VHf2WC4 (Pmmm)

This crystal was modelled from VHf2NbC4 (Pmmm; itself made from HfC by substitution) by replacing Nb by W.

How was it computed?
The geometry is from r2SCAN (our DFT code, 500 eV cutoff) under symmetry constraints. Single-point runs followed with the hybrid HSE06 (our DFT code). Values from PBEsol (our DFT code) and the machine-learned potential MACE-MPA-0 follow a separate relaxation.

Computing times, on virtual CPUs of a shared AMD EPYC server
Method | k-points | One run
r2SCAN (our DFT code) | 11×8×6 | 81 s on 1 CPU
r2SCAN (VASP) | 11×8×6 | not given
PBEsol (our DFT code) | 11×8×6 | 50 s on 1 CPU
rSCAN (VASP) | 11×8×6 | not given
mBEEF (VASP) | 11×8×6 | not given
HSE06 (our DFT code) | 9×7×5 | 55 s on 4 CPUs
HSE12s (our DFT code) | 9×7×5 | 54 s on 4 CPUs
MACE-MPA-0 | n/a | under 1 s on 1 CPU
PBEsol+DMFT (w2dynamics) | 12×8×6 | not given
One run is the wall time to compute the 8-atom cell from scratch, at fixed geometry with those k-points, plus any analysis of its bands, orbitals and charges, which differs between methods. DMFT's k-points and times are for primitive cells, which can have fewer atoms, and one run covers its bands and all the iterations of its loop.

The formation energy's elemental references include diamond-cubic C. HSE06 tends to make a metal's bands too wide and its moments too large, so a GGA is often nearer to measurement. The density of states is a broadened average over interpolated bands, and can be 20% or more from the value at the Fermi level itself.

Where are the atoms?
The crystal is orthorhombic (Pmmm). Its primitive cell in POSCAR format:
VHf2WC4
1.0
3.1573 0 0
0 4.4317 0
0 0 6.3143
C V W Hf
4 1 1 2
Direct
0 0.5 0
0.5 0 0.2506
0 0.5 0.5
0.5 0 0.7494
0 0 0.5
0 0 0
0.5 0.5 0.2532
0.5 0.5 0.7468

What does the calculation predict?
Property | r2SCAN | HSE06 | PBEsol | MACE-MPA-0
Formation energy (eV/atom) | −0.585 | n/a | −0.520 | −0.523
Volume per atom (Å³) | 11.04 | n/a | 10.83 | 11.13
Bulk modulus (GPa) | n/a | n/a | 289 | 299
Density of states at E_F (states/eV per atom) | 0.41 | 0.34 | 0.41 | n/a
Shear modulus (GPa) | n/a | n/a | 200 | 185
Debye temperature from elasticity (K) | n/a | n/a | 602 | 582

It has no band gap in r2SCAN, and the states at the Fermi level are mainly V d and W d. It has none in HSE06 or HSE12s either. Dynamical mean-field theory (PBEsol+DMFT in w2dynamics; U = 4.9 eV and J = 0.64 eV on V d) describes the paramagnet at 600 K. Such results depend on U and J. The paramagnet is a Fermi liquid. It has a mass enhancement of 1.2 and no large unscreened d moment.

What is known of its stability?
At 0 K, PBEsol finds it unstable, with imaginary vibration at the zone centre (down to 94i cm⁻¹).